Relaxed structures: BaMoO3

In BaMoO3, every Mo atom was replaced by Ti, Zr or Sn. Each began in the structure of BaMoO3, and the atoms and the lattice relaxed within its symmetry.

BaZrO3 (Pm-3m), held on the lattice of BaMoO3, relaxed in PBEsol (VASP):
{"group": "Pm-3m", "cell": {"a": 4.011}, "sites": [["Ba", "1a", 0, 0, 0], ["O", "3c", 0, 0.5, 0.5], ["Zr", "1b", 0.5, 0.5, 0.5]]}

BaZrO3 (Pm-3m), held on the lattice of BaMoO3, relaxed in WC (SIESTA):
{"group": "Pm-3m", "cell": {"a": 4.026}, "sites": [["Ba", "1a", 0, 0, 0], ["O", "3c", 0, 0.5, 0.5], ["Zr", "1b", 0.5, 0.5, 0.5]]}
